Crystal record: Nb3TiC2Ge2 (P3m1)

The starting structure is a calculated one from the Open Quantum Materials Database.

r2SCAN: meta-GGA DFT (our DFT code), gave the structure
HSE06: hybrid DFT (our DFT code), relaxed for itself
PBEsol: plane-wave DFT (our DFT code), relaxed for itself

Computing times, on virtual CPUs of a shared Intel Xeon server
Method | k-points | One run
r2SCAN (our DFT code) | 13×13×3 | 2.2 min on 1 CPU
PBEsol (our DFT code) | 13×13×3 | 68 s on 1 CPU
r2SCAN+SOC (our DFT code) | 13×13×3 | 2.3 min on 2 CPUs
HSE06 (our DFT code) | 11×11×3 | 75 s on 6 CPUs
HSE03 (our DFT code) | 11×11×3 | 70 s on 6 CPUs
PBEsol+DMFT (w2dynamics) | 14×14×4 | not given
One run is the wall time to compute the 8-atom cell from scratch, at fixed geometry with those k-points, plus any analysis of its bands, orbitals and charges, which differs between methods. DMFT's k-points and times are for primitive cells, which can have fewer atoms, and one run covers its bands and all the iterations of its loop.

The formation energy's elemental references include diamond-cubic C. The resistivity is only the part that phonons cause in a perfect, ordered crystal, by the Boltzmann equation with harmonic phonons and no thermal expansion. In tests, half of 74 compounds measured 1.1 to 2 times r2SCAN's value, or 1.2 to 2.1 times PBEsol's, in part from their defects. A quarter measured more, carbides often several times as much, and a few about a third less than was computed. The mean over directions is the inverse of the mean conductivity, and is near a polycrystal's value. HSE06 tends to make a metal's bands too wide and its moments too large, so a GGA is often nearer to measurement.

The crystal is trigonal (P3m1). Its primitive cell in extended XYZ format, in Å:
8
Lattice="3.2 0 0 -1.6 2.7713 0 0 0 12.7139" pbc="T T T"
C 1.6 0.924 5.204
C 1.6 0.924 11.617
Ti 0 0 0.005
Ge 0 0 8.394
Ge 0 1.848 1.987
Nb 0 0 4.022
Nb 0 1.848 6.393
Nb 0 1.848 10.4

At 0 K, r2SCAN finds no imaginary vibration in a supercell of 400 atoms.

Formation energy (eV/atom): r2SCAN gives −0.693, HSE06 gives −0.728, PBEsol gives −0.700
Volume per atom (Å³): r2SCAN gives 14.09, HSE06 gives 13.89, PBEsol gives 13.79
Resistivity from phonons at 300 K (mean over directions), in μΩ cm: r2SCAN gives 37.0, PBEsol gives 27.0
Bulk modulus (GPa): PBEsol gives 195

It has no band gap in r2SCAN, and the states at the Fermi level are mainly Nb d and Ti d. It has none in HSE06 or HSE03 either. VdW-DF2 in the program VASP disagrees on the volume per atom, giving 15.17 Å³. Dynamical mean-field theory (PBEsol+DMFT in w2dynamics; U = 3 eV and J = 0.48 eV on Nb d; U = 3.7 eV and J = 0.57 eV on Ti d) describes the paramagnet at 600 K. Such results depend on U and J. The paramagnet is a Fermi liquid. It has a mass enhancement of 1.1 and no large unscreened d moment.